Relaxed structures: TiTa4VC4

Biaxial strain was applied to TiTa4VC4 in the (001) plane. Positive strain is tensile. Indices refer to the conventional cell of the ordered crystal (C2/m). The atoms and the rest of the lattice relaxed, so that the only stress is the imposed one.

TiTa4VC4 (C2/m), -1% biaxial strain in the (001) plane, relaxed in PBEsol (VASP):
{"group": "C2/m", "cell": {"a": 14.445, "b": 3.053, "c": 5.37, "beta": 96.69}, "sites": [["C", "4i", 0.0834, 0.5, 0.1907], ["C", "4i", 0.0846, 0, 0.6964], ["Ta", "4i", 0.1655, 0, 0.3868], ["Ta", "4i", 0.1665, 0.5, 0.8888], ["Ti", "2d", 0, 0.5, 0.5], ["V", "2a", 0, 0, 0]]}

TiTa4VC4 (C2/m), +1% biaxial strain in the (001) plane, relaxed in PBEsol (VASP):
{"group": "C2/m", "cell": {"a": 14.737, "b": 3.114, "c": 5.313, "beta": 97.31}, "sites": [["C", "4i", 0.0836, 0.5, 0.1929], ["C", "4i", 0.0847, 0, 0.6985], ["Ta", "4i", 0.1648, 0, 0.3891], ["Ta", "4i", 0.1661, 0.5, 0.8909], ["Ti", "2d", 0, 0.5, 0.5], ["V", "2a", 0, 0, 0]]}

TiTa4VC4 (C2/m), +2% biaxial strain in the (001) plane, relaxed in PBEsol (VASP):
{"group": "C2/m", "cell": {"a": 14.883, "b": 3.145, "c": 5.286, "beta": 97.64}, "sites": [["C", "4i", 0.0838, 0.5, 0.1941], ["C", "4i", 0.0848, 0, 0.6997], ["Ta", "4i", 0.1645, 0, 0.3905], ["Ta", "4i", 0.1659, 0.5, 0.8923], ["Ti", "2d", 0, 0.5, 0.5], ["V", "2a", 0, 0, 0]]}

TiTa4VC4 (C2/m), +2% biaxial strain in the (001) plane, other dimensions held, relaxed in PBEsol (VASP):
{"group": "C2/m", "cell": {"a": 14.883, "b": 3.145, "c": 5.342, "beta": 97.14}, "sites": [["C", "4i", 0.0839, 0.5, 0.1932], ["C", "4i", 0.085, 0, 0.6987], ["Ta", "4i", 0.1642, 0, 0.3887], ["Ta", "4i", 0.1655, 0.5, 0.8905], ["Ti", "2d", 0, 0.5, 0.5], ["V", "2a", 0, 0, 0]]}
